Relaxed structures: Mg2AuGa2

In Mg2AuGa2, one Au atom in 6 was replaced by Li, Cu or Hg. All runs used one cell of 30 atoms, in which the atoms and the lattice relaxed.

Mg2AuGa2 (C2/m), relaxed in r2SCAN:
{"group": "C2/m", "cell": {"a": 9.875, "b": 3.609, "c": 11.161, "beta": 110.53}, "sites": [["Au", "4i", 0.1966, 0.5, 0.8101], ["Ga", "4i", 0.0359, 0.5, 0.4007], ["Ga", "4i", 0.1424, 0.5, 0.0315], ["Mg", "4i", 0.0262, 0, 0.1969], ["Mg", "4i", 0.1942, 0, 0.6109]]}

Mg2AuGa2 (C2/m), relaxed in PBEsol:
{"group": "C2/m", "cell": {"a": 9.967, "b": 3.518, "c": 11.209, "beta": 110.74}, "sites": [["Au", "4i", 0.1943, 0.5, 0.8088], ["Ga", "4i", 0.0355, 0.5, 0.401], ["Ga", "4i", 0.1425, 0.5, 0.0289], ["Mg", "4i", 0.0282, 0, 0.1942], ["Mg", "4i", 0.197, 0, 0.6111]]}

Li substituting for Au in Mg2AuGa2 (C2/m), 1 in 6, relaxed in r2SCAN:
30
Lattice="5.0019 -5.2827 0.0753 -5.0019 -5.2827 -0.0753 3.9385 0 -10.4468" pbc="T T T"
Ga 5.174 -9.025 -10.159
Ga 5.174 -1.541 -10.159
Ga 5.307 -5.283 -9.967
Mg 8.131 -5.283 -8.619
Au 6.227 -7.351 -8.439
Li 1.181 -5.283 -8.368
Au 6.227 -3.214 -8.439
Mg 3.525 -7.082 -8.324
Mg 3.525 -3.484 -8.324
Mg 5.437 -5.283 -6.611
Ga 2.798 -9.044 -6.314
Ga 2.798 -1.522 -6.314
Ga 2.732 -5.283 -6.236
Mg 0.54 -7.215 -6.142
Mg 0.54 -3.35 -6.142
Ga 1.204 -9.154 -4.208
Ga 1.346 -5.283 -4.184
Ga 1.204 -1.412 -4.208
Mg -1.315 -5.283 -4.117
Mg 3.432 -7.154 -4.05
Mg 3.432 -3.411 -4.05
Mg 0.54 -7.144 -2.133
Au -2.287 -6.897 -2.081
Au -2.287 -3.668 -2.081
Mg 0.54 -3.422 -2.133
Au 2.612 -5.283 -1.872
Mg 5.33 -5.283 -1.877
Ga -1.371 -8.643 -0.385
Ga -1.371 -1.922 -0.385
Ga -1.24 -5.283 -0.234

Li substituting for Au in Mg2AuGa2 (C2/m), 1 in 6, relaxed in PBEsol:
30
Lattice="5.0444 -5.1105 0.0408 -5.0444 -5.1105 -0.0408 4.0461 0 -10.5715" pbc="T T T"
Ga 5.294 -8.748 -10.311
Ga 5.294 -1.472 -10.311
Ga 5.527 -5.11 -10.144
Au 1.335 -8.206 -8.582
Mg -1.718 -5.11 -8.614
Au 1.335 -2.015 -8.582
Mg 3.682 -6.798 -8.545
Li 1.33 -5.11 -8.507
Mg 3.682 -3.423 -8.545
Mg 5.577 -5.11 -6.62
Ga 2.779 -8.454 -6.354
Ga 2.779 -1.767 -6.354
Mg 0.442 -6.84 -6.322
Ga 2.824 -5.11 -6.339
Mg 0.442 -3.381 -6.322
Ga 1.245 -8.662 -4.256
Ga 1.245 -1.559 -4.256
Mg -1.394 -5.11 -4.208
Ga 1.31 -5.11 -4.228
Mg 3.555 -6.839 -4.067
Mg 3.555 -3.382 -4.067
Au -2.314 -6.707 -2.102
Au -2.314 -3.514 -2.102
Mg 0.512 -6.855 -2.034
Au 2.676 -5.11 -1.954
Mg 5.413 -5.11 -2.008
Mg 0.512 -3.365 -2.034
Ga -1.362 -8.39 -0.327
Ga -1.362 -1.831 -0.327
Ga -1.28 -5.11 -0.229

Cu substituting for Au in Mg2AuGa2 (C2/m), 1 in 6, relaxed in r2SCAN:
30
Lattice="4.9645 -5.3139 0.0323 -4.9645 -5.3139 -0.0323 3.998 0 -10.398" pbc="T T T"
Ga 5.304 -9.007 -10.022
Ga 5.322 -5.314 -10.048
Ga 5.304 -1.621 -10.022
Au 6.266 -7.159 -8.414
Mg 3.503 -7.059 -8.39
Mg -1.501 -5.314 -8.358
Cu 1.331 -5.314 -8.434
Mg 3.503 -3.569 -8.39
Au 6.266 -3.469 -8.414
Mg 0.478 -7.047 -6.389
Mg 5.477 -5.314 -6.363
Mg 0.478 -3.581 -6.389
Ga 2.713 -5.314 -6.306
Ga 2.735 -8.79 -6.236
Ga 2.735 -1.838 -6.236
Ga 1.247 -8.821 -4.174
Ga 1.238 -5.314 -4.173
Ga 1.247 -1.807 -4.174
Mg -1.479 -5.314 -4.111
Mg 3.502 -7.068 -4.036
Mg 3.502 -3.56 -4.036
Au -2.254 -7.055 -1.995
Mg 0.517 -7.09 -1.991
Au 2.688 -5.314 -1.965
Mg 5.462 -5.314 -2.032
Au -2.254 -3.573 -1.995
Mg 0.517 -3.537 -1.991
Ga -1.277 -8.852 -0.325
Ga -1.277 -1.775 -0.325
Ga -1.325 -5.314 -0.232

Cu substituting for Au in Mg2AuGa2 (C2/m), 1 in 6, relaxed in PBEsol:
30
Lattice="4.9853 -5.241 0.0294 -4.9853 -5.241 -0.0294 4.0211 0 -10.4032" pbc="T T T"
Ga 5.358 -5.241 -10.07
Ga 5.343 -8.868 -10.041
Ga 5.343 -1.613 -10.041
Mg 3.536 -6.964 -8.413
Au 6.308 -7.048 -8.405
Mg -1.475 -5.241 -8.386
Cu 1.353 -5.241 -8.436
Mg 3.536 -3.518 -8.413
Au 6.308 -3.434 -8.405
Mg 0.472 -6.951 -6.398
Mg 5.483 -5.241 -6.357
Mg 0.472 -3.531 -6.398
Ga 2.724 -5.241 -6.311
Ga 2.752 -8.678 -6.237
Ga 2.752 -1.804 -6.237
Ga 1.257 -8.693 -4.177
Ga 1.248 -5.241 -4.179
Ga 1.257 -1.789 -4.177
Mg -1.467 -5.241 -4.098
Mg 3.536 -6.971 -4.043
Mg 3.536 -3.511 -4.043
Au -2.279 -6.965 -2.003
Mg 0.499 -6.991 -1.968
Au 2.693 -5.241 -1.98
Mg 5.471 -5.241 -2.017
Au -2.279 -3.517 -2.003
Mg 0.499 -3.491 -1.968
Ga -1.292 -8.732 -0.309
Ga -1.292 -1.75 -0.309
Ga -1.338 -5.241 -0.227

Hg substituting for Au in Mg2AuGa2 (C2/m), 1 in 6, relaxed in r2SCAN:
30
Lattice="4.9643 -5.4359 0.0267 -4.9643 -5.4359 -0.0267 4.0096 0 -10.4382" pbc="T T T"
Ga 5.241 -9.016 -10.189
Ga 5.241 -1.856 -10.189
Ga 5.352 -5.436 -10.044
Mg -1.615 -5.436 -8.516
Au 6.277 -7.365 -8.445
Mg 3.537 -7.276 -8.355
Hg 1.215 -5.436 -8.426
Mg 3.537 -3.596 -8.355
Au 6.277 -3.507 -8.445
Mg 5.489 -5.436 -6.533
Ga 2.779 -9.122 -6.263
Ga 2.779 -1.75 -6.263
Mg 0.54 -7.339 -6.217
Ga 2.793 -5.436 -6.206
Mg 0.54 -3.533 -6.217
Ga 1.22 -9.321 -4.186
Ga 1.321 -5.436 -4.182
Ga 1.22 -1.551 -4.186
Mg -1.363 -5.436 -4.098
Mg 3.437 -7.332 -4.015
Mg 3.437 -3.54 -4.015
Mg 0.563 -7.305 -2.158
Mg 0.563 -3.567 -2.158
Au -2.236 -7.148 -2.015
Au -2.236 -3.724 -2.015
Au 2.674 -5.436 -1.933
Mg 5.417 -5.436 -1.898
Ga -1.34 -8.985 -0.36
Ga -1.34 -1.887 -0.36
Ga -1.171 -5.436 -0.333

Hg substituting for Au in Mg2AuGa2 (C2/m), 1 in 6, relaxed in PBEsol:
30
Lattice="4.9826 -5.3597 0.0229 -4.9826 -5.3597 -0.0229 4.0325 0 -10.4499" pbc="T T T"
Ga 5.275 -8.908 -10.212
Ga 5.275 -1.812 -10.212
Ga 5.397 -5.36 -10.069
Au 6.325 -7.276 -8.451
Mg -1.599 -5.36 -8.539
Au 6.325 -3.443 -8.451
Mg 3.582 -7.167 -8.4
Hg 1.236 -5.36 -8.404
Mg 3.582 -3.552 -8.4
Mg 5.518 -5.36 -6.556
Ga 2.79 -8.967 -6.267
Ga 2.79 -1.753 -6.267
Mg 0.527 -7.226 -6.228
Ga 2.828 -5.36 -6.203
Mg 0.527 -3.493 -6.228
Ga 1.224 -9.196 -4.195
Ga 1.33 -5.36 -4.187
Ga 1.224 -1.524 -4.195
Mg -1.349 -5.36 -4.125
Mg 3.463 -7.23 -3.997
Mg 3.463 -3.489 -3.997
Mg 0.553 -7.2 -2.127
Mg 0.553 -3.519 -2.127
Au -2.259 -7.01 -2.031
Au -2.259 -3.709 -2.031
Au 2.669 -5.36 -1.942
Mg 5.401 -5.36 -1.895
Ga -1.357 -8.838 -0.36
Ga -1.357 -1.881 -0.36
Ga -1.187 -5.36 -0.295
